Relaxed structures: ScRhAu2

In ScRhAu2, one Au atom in 16 (site 2 of 2) was replaced by Cu or Pd. All runs used one cell of 32 atoms, in which the atoms and the lattice relaxed.

ScRhAu2 (I-4m2), relaxed in HSE06:
{"group": "I-4m2", "cell": {"a": 4.097, "c": 7.972}, "sites": [["Au", "2b", 0, 0, 0.5], ["Au", "2c", 0, 0.5, 0.25], ["Rh", "2d", 0, 0.5, 0.75], ["Sc", "2a", 0, 0, 0]]}

Cu substituting for Au (site 2 of 2) in ScRhAu2 (I-4m2), 1 in 16, relaxed in r2SCAN:
{"group": "I-4m2", "cell": {"a": 8.137, "c": 16.038}, "sites": [["Au", "2b", 0, 0, 0.5], ["Au", "4f", 0, 0.5, 0.0007], ["Au", "8h", 0.2494, 0.2506, 0.25], ["Au", "8i", 0, 0.2424, 0.1225], ["Au", "8i", 0, 0.2492, 0.6245], ["Cu", "2a", 0, 0, 0], ["Rh", "2c", 0, 0.5, 0.25], ["Rh", "2d", 0, 0.5, 0.75], ["Rh", "4e", 0, 0, 0.2505], ["Rh", "8g", 0.2453, 0.2453, 0], ["Sc", "8i", 0, 0.2499, 0.8757], ["Sc", "8i", 0, 0.2521, 0.3747]]}

Cu substituting for Au (site 2 of 2) in ScRhAu2 (I-4m2), 1 in 16, relaxed in PBEsol:
{"group": "I-4m2", "cell": {"a": 8.068, "c": 15.931}, "sites": [["Au", "2b", 0, 0, 0.5], ["Au", "4f", 0, 0.5, 0.0006], ["Au", "8h", 0.2494, 0.2506, 0.25], ["Au", "8i", 0, 0.2431, 0.1227], ["Au", "8i", 0, 0.2495, 0.6246], ["Cu", "2a", 0, 0, 0], ["Rh", "2c", 0, 0.5, 0.25], ["Rh", "2d", 0, 0.5, 0.75], ["Rh", "4e", 0, 0, 0.2503], ["Rh", "8g", 0.2457, 0.2457, 0], ["Sc", "8i", 0, 0.2496, 0.8757], ["Sc", "8i", 0, 0.2519, 0.3748]]}

Cu substituting for Au (site 2 of 2) in ScRhAu2 (I-4m2), 1 in 16, relaxed in HSE06:
{"group": "I-4m2", "cell": {"a": 8.172, "c": 15.906}, "sites": [["Au", "2b", 0, 0, 0.5], ["Au", "4f", 0, 0.5, 0.0007], ["Au", "8h", 0.2495, 0.2505, 0.25], ["Au", "8i", 0, 0.2433, 0.1228], ["Au", "8i", 0, 0.2495, 0.6246], ["Cu", "2a", 0, 0, 0], ["Rh", "2c", 0, 0.5, 0.25], ["Rh", "2d", 0, 0.5, 0.75], ["Rh", "4e", 0, 0, 0.2503], ["Rh", "8g", 0.2463, 0.2463, 0], ["Sc", "8i", 0, 0.2498, 0.8757], ["Sc", "8i", 0, 0.2519, 0.3747]]}

Pd substituting for Au (site 2 of 2) in ScRhAu2 (I-4m2), 1 in 16, relaxed in r2SCAN:
{"group": "I-4m2", "cell": {"a": 8.166, "c": 16.001}, "sites": [["Au", "2b", 0, 0, 0.5], ["Au", "4f", 0, 0.5, 0.0001], ["Au", "8h", 0.2497, 0.2503, 0.75], ["Au", "8i", 0, 0.2485, 0.1234], ["Au", "8i", 0, 0.2504, 0.6253], ["Pd", "2a", 0, 0, 0], ["Rh", "2c", 0, 0.5, 0.25], ["Rh", "2d", 0, 0.5, 0.75], ["Rh", "4e", 0, 0, 0.2496], ["Rh", "8g", 0.2493, 0.2493, 0.5], ["Sc", "8i", 0, 0.2467, 0.8776], ["Sc", "8i", 0, 0.2502, 0.3745]]}

Pd substituting for Au (site 2 of 2) in ScRhAu2 (I-4m2), 1 in 16, relaxed in PBEsol:
{"group": "I-4m2", "cell": {"a": 8.096, "c": 15.901}, "sites": [["Au", "2b", 0, 0, 0.5], ["Au", "4f", 0, 0.5, 0.0001], ["Au", "8h", 0.2497, 0.2503, 0.75], ["Au", "8i", 0, 0.2486, 0.1234], ["Au", "8i", 0, 0.2503, 0.6253], ["Pd", "2a", 0, 0, 0], ["Rh", "2c", 0, 0.5, 0.25], ["Rh", "2d", 0, 0.5, 0.75], ["Rh", "4e", 0, 0, 0.2496], ["Rh", "8g", 0.2494, 0.2494, 0.5], ["Sc", "8i", 0, 0.2468, 0.8774], ["Sc", "8i", 0, 0.2502, 0.3745]]}

Pd substituting for Au (site 2 of 2) in ScRhAu2 (I-4m2), 1 in 16, relaxed in HSE06:
{"group": "I-4m2", "cell": {"a": 8.201, "c": 15.863}, "sites": [["Au", "2b", 0, 0, 0.5], ["Au", "4f", 0, 0.5, 0.0001], ["Au", "8h", 0.2495, 0.2505, 0.75], ["Au", "8i", 0, 0.249, 0.1235], ["Au", "8i", 0, 0.2506, 0.6254], ["Pd", "2a", 0, 0, 0], ["Rh", "2c", 0, 0.5, 0.25], ["Rh", "2d", 0, 0.5, 0.75], ["Rh", "4e", 0, 0, 0.2495], ["Rh", "8g", 0.2487, 0.2487, 0.5], ["Sc", "8i", 0, 0.2459, 0.8782], ["Sc", "8i", 0, 0.2499, 0.3746]]}
